Relaxed structures: TaVP2

Biaxial strain was applied to TaVP2 in the (001) plane. Positive strain is tensile. Indices refer to the conventional cell of the ordered crystal (C2). On the tetragonal axes of the simpler crystal in which V and Ta aren't told apart, (001) is of the type {110}. The atoms and the rest of the lattice relaxed, so that the only stress is the imposed one.

TaVP2 (C2), relaxed in r2SCAN (VASP):
{"group": "C2", "cell": {"a": 4.606, "b": 11.068, "c": 7.235, "beta": 108.15}, "sites": [["P", "2a", 0, 0.8373, 0], ["P", "2b", 0, 0.0807, 0.5], ["P", "4c", 0.1633, 0.3352, 0.3224], ["P", "4c", 0.1745, 0.5818, 0.8445], ["Ta", "2b", 0, 0.5009, 0.5], ["Ta", "4c", 0.1652, 0.7502, 0.3328], ["V", "2a", 0, 0.2494, 0], ["V", "4c", 0.1641, 0.0006, 0.8328]]}

TaVP2 (C2), -1% biaxial strain in the (001) plane, relaxed in r2SCAN (VASP):
{"group": "C2", "cell": {"a": 4.56, "b": 10.957, "c": 7.256, "beta": 107.9}, "sites": [["P", "2a", 0, 0.8369, 0], ["P", "2b", 0, 0.0807, 0.5], ["P", "4c", 0.1632, 0.3353, 0.3222], ["P", "4c", 0.1744, 0.5815, 0.8446], ["Ta", "2b", 0, 0.501, 0.5], ["Ta", "4c", 0.1652, 0.7504, 0.3326], ["V", "2a", 0, 0.2495, 0], ["V", "4c", 0.1644, 0.0008, 0.8331]]}

TaVP2 (C2), -1% biaxial strain in the (001) plane, relaxed in PBEsol (GPAW):
{"group": "C2", "cell": {"a": 4.545, "b": 10.846, "c": 7.233, "beta": 107.89}, "sites": [["P", "2a", 0, 0.8369, 0], ["P", "2b", 0, 0.0801, 0.5], ["P", "4c", 0.163, 0.3349, 0.3218], ["P", "4c", 0.1745, 0.5812, 0.8447], ["Ta", "2b", 0, 0.5013, 0.5], ["Ta", "4c", 0.1657, 0.7507, 0.333], ["V", "2a", 0, 0.2499, 0], ["V", "4c", 0.1648, 0.0011, 0.8327]]}

TaVP2 (C2), -0.5% biaxial strain in the (001) plane, relaxed in r2SCAN (VASP):
{"group": "C2", "cell": {"a": 4.583, "b": 11.012, "c": 7.245, "beta": 108.02}, "sites": [["P", "2a", 0, 0.8371, 0], ["P", "2b", 0, 0.0807, 0.5], ["P", "4c", 0.1633, 0.3352, 0.3223], ["P", "4c", 0.1745, 0.5817, 0.8445], ["Ta", "2b", 0, 0.501, 0.5], ["Ta", "4c", 0.1652, 0.7503, 0.3327], ["V", "2a", 0, 0.2494, 0], ["V", "4c", 0.1643, 0.0007, 0.833]]}

TaVP2 (C2), -0.5% biaxial strain in the (001) plane, relaxed in PBEsol (GPAW):
{"group": "C2", "cell": {"a": 4.568, "b": 10.901, "c": 7.223, "beta": 108.01}, "sites": [["P", "2a", 0, 0.8371, 0], ["P", "2b", 0, 0.0801, 0.5], ["P", "4c", 0.1631, 0.3349, 0.3219], ["P", "4c", 0.1745, 0.5814, 0.8447], ["Ta", "2b", 0, 0.5013, 0.5], ["Ta", "4c", 0.1658, 0.7506, 0.3331], ["V", "2a", 0, 0.2498, 0], ["V", "4c", 0.1647, 0.001, 0.8325]]}

TaVP2 (C2), +0.5% biaxial strain in the (001) plane, relaxed in r2SCAN (VASP):
{"group": "C2", "cell": {"a": 4.629, "b": 11.123, "c": 7.225, "beta": 108.28}, "sites": [["P", "2a", 0, 0.8375, 0], ["P", "2b", 0, 0.0807, 0.5], ["P", "4c", 0.1633, 0.3352, 0.3225], ["P", "4c", 0.1745, 0.582, 0.8445], ["Ta", "2b", 0, 0.5009, 0.5], ["Ta", "4c", 0.1652, 0.7501, 0.333], ["V", "2a", 0, 0.2493, 0], ["V", "4c", 0.164, 0.0005, 0.8327]]}

TaVP2 (C2), +0.5% biaxial strain in the (001) plane, relaxed in PBEsol (GPAW):
{"group": "C2", "cell": {"a": 4.614, "b": 11.01, "c": 7.203, "beta": 108.26}, "sites": [["P", "2a", 0, 0.8375, 0], ["P", "2b", 0, 0.0801, 0.5], ["P", "4c", 0.1632, 0.3349, 0.3221], ["P", "4c", 0.1746, 0.5817, 0.8446], ["Ta", "2b", 0, 0.5011, 0.5], ["Ta", "4c", 0.1658, 0.7504, "1/3"], ["V", "2a", 0, 0.2496, 0], ["V", "4c", 0.1645, 0.0008, 0.8323]]}

TaVP2 (C2), +1% biaxial strain in the (001) plane, relaxed in r2SCAN (VASP):
{"group": "C2", "cell": {"a": 4.652, "b": 11.178, "c": 7.215, "beta": 108.41}, "sites": [["P", "2a", 0, 0.8377, 0], ["P", "2b", 0, 0.0807, 0.5], ["P", "4c", 0.1634, 0.3352, 0.3226], ["P", "4c", 0.1745, 0.5822, 0.8445], ["Ta", "2b", 0, 0.5008, 0.5], ["Ta", "4c", 0.1652, 0.75, 0.3331], ["V", "2a", 0, 0.2492, 0], ["V", "4c", 0.1639, 0.0004, 0.8326]]}

TaVP2 (C2), +1% biaxial strain in the (001) plane, relaxed in PBEsol (GPAW):
{"group": "C2", "cell": {"a": 4.637, "b": 11.065, "c": 7.194, "beta": 108.39}, "sites": [["P", "2a", 0, 0.8378, 0], ["P", "2b", 0, 0.0801, 0.5], ["P", "4c", 0.1633, 0.3349, 0.3222], ["P", "4c", 0.1747, 0.5819, 0.8446], ["Ta", "2b", 0, 0.501, 0.5], ["Ta", "4c", 0.1658, 0.7503, 0.3334], ["V", "2a", 0, 0.2495, 0], ["V", "4c", 0.1644, 0.0006, 0.8322]]}

TaVP2 (C2), +1% biaxial strain in the (001) plane, other dimensions held, relaxed in r2SCAN (VASP):
{"group": "C2", "cell": {"a": 4.652, "b": 11.178, "c": 7.242, "beta": 108.31}, "sites": [["P", "2a", 0, 0.8374, 0], ["P", "2b", 0, 0.0808, 0.5], ["P", "4c", 0.1634, 0.3352, 0.3227], ["P", "4c", 0.1744, 0.5821, 0.8443], ["Ta", "2b", 0, 0.5008, 0.5], ["Ta", "4c", 0.1652, 0.7501, 0.333], ["V", "2a", 0, 0.2492, 0], ["V", "4c", 0.1639, 0.0004, 0.8327]]}

TaVP2 (C2), +1% biaxial strain in the (001) plane, other dimensions held, relaxed in PBEsol (GPAW):
{"group": "C2", "cell": {"a": 4.637, "b": 11.065, "c": 7.22, "beta": 108.3}, "sites": [["P", "2a", 0, 0.8375, 0], ["P", "2b", 0, 0.0802, 0.5], ["P", "4c", 0.1633, 0.3349, 0.3223], ["P", "4c", 0.1745, 0.5819, 0.8445], ["Ta", "2b", 0, 0.5011, 0.5], ["Ta", "4c", 0.1658, 0.7504, 0.3334], ["V", "2a", 0, 0.2495, 0], ["V", "4c", 0.1644, 0.0007, 0.8323]]}
